Relaxed structures: MgGa2O4

A uniaxial stress strained MgGa2O4 along [001]. Positive strain is tensile. The atoms and the rest of the lattice relaxed, so that the only stress is the imposed one.

MgGa2O4 (Imma), +0.75% uniaxial strain along [001], relaxed in PBEsol (VASP):
{"group": "Imma", "cell": {"a": 5.81, "b": 5.902, "c": 8.32}, "sites": [["Ga", "4b", 0, 0, 0.5], ["Ga", "4e", 0, 0.25, 0.1355], ["Mg", "4d", 0.25, 0.25, 0.75], ["O", "8h", 0, 0.0089, 0.7369], ["O", "8i", 0.237, 0.25, 0.5012]]}

MgGa2O4 (Imma), +1.5% uniaxial strain along [001], relaxed in PBEsol (VASP):
{"group": "Imma", "cell": {"a": 5.795, "b": 5.888, "c": 8.382}, "sites": [["Ga", "4b", 0, 0, 0.5], ["Ga", "4e", 0, 0.25, 0.1358], ["Mg", "4d", 0.25, 0.25, 0.75], ["O", "8h", 0, 0.0081, 0.736], ["O", "8i", 0.2378, 0.25, 0.5018]]}

MgGa2O4 (Imma), +2.25% uniaxial strain along [001], relaxed in PBEsol (VASP):
{"group": "Imma", "cell": {"a": 5.78, "b": 5.874, "c": 8.443}, "sites": [["Ga", "4b", 0, 0, 0.5], ["Ga", "4e", 0, 0.25, 0.136], ["Mg", "4d", 0.25, 0.25, 0.75], ["O", "8h", 0, 0.0075, 0.7352], ["O", "8i", 0.2385, 0.25, 0.5023]]}

MgGa2O4 (Imma), +2.25% uniaxial strain along [001], other dimensions held, relaxed in PBEsol (VASP):
{"group": "Imma", "cell": {"a": 5.824, "b": 5.917, "c": 8.443}, "sites": [["Ga", "4b", 0, 0, 0.5], ["Ga", "4e", 0, 0.25, 0.1362], ["Mg", "4d", 0.25, 0.25, 0.75], ["O", "8h", 0, 0.0079, 0.7356], ["O", "8i", 0.2377, 0.25, 0.5016]]}
